Relaxed structures: Pt2SeTe

A second layer was laid on a sheet of Pt2SeTe, in different stackings. The atoms and the in-plane lattice relaxed, and the threefold axis kept the layers from sliding.

A sheet of Pt2SeTe, relaxed in PBE+D3(BJ) (VASP):
4
Lattice="3.8293 0 0 -1.9146 3.3163 0 0 0 16.9278" pbc="T T F"
Se 0 0 6.387
Pt 1.915 1.105 7.456
Pt 0 2.211 9.027
Te 0 0 10.388

A sheet of Pt2SeTe, two layers, parallel, Se over Pt, relaxed in PBE+D3(BJ) (VASP):
8
Lattice="3.836 0 0 -1.918 3.322 0 0 0 23.829" pbc="T T F"
Se 0 0 6.487
Pt 1.918 1.107 7.546
Pt 0 2.215 9.109
Te 0 0 10.466
Se 0 2.215 13.351
Pt 0 0 14.439
Pt 1.918 1.107 15.984
Te 0 2.215 17.335

A sheet of Pt2SeTe, two layers, parallel, Se over Te, relaxed in PBE+D3(BJ) (VASP):
8
Lattice="3.8821 0 0 -1.9411 3.362 0 0 0 24.529" pbc="T T F"
Se 0 0 6.898
Pt 1.941 1.121 7.944
Pt 0 2.241 9.485
Te 0 0 10.772
Se 0 0 13.745
Pt 1.941 1.121 14.762
Pt 0 2.241 16.292
Te 0 0 17.619

A sheet of Pt2SeTe, two layers, turned 180°, Se over Pt, relaxed in PBE+D3(BJ) (VASP):
8
Lattice="3.8369 0 0 -1.9185 3.3229 0 0 0 23.829" pbc="T T F"
Se 0 0 6.587
Pt 1.918 1.108 7.64
Pt 0 2.215 9.204
Te 0 0 10.565
Se 0 2.215 13.256
Pt 1.918 1.108 14.343
Pt 0 0 15.887
Te 0 2.215 17.235

A sheet of Pt2SeTe, two layers, turned 180°, Se over Te, relaxed in PBE+D3(BJ) (VASP):
8
Lattice="3.8865 0 0 -1.9432 3.3658 0 0 0 24.529" pbc="T T F"
Se 0 0 6.945
Pt 1.943 1.122 8.004
Pt 0 2.244 9.541
Te 0 0 10.808
Se 0 0 13.707
Pt 0 2.244 14.707
Pt 1.943 1.122 16.238
Te 0 0 17.567
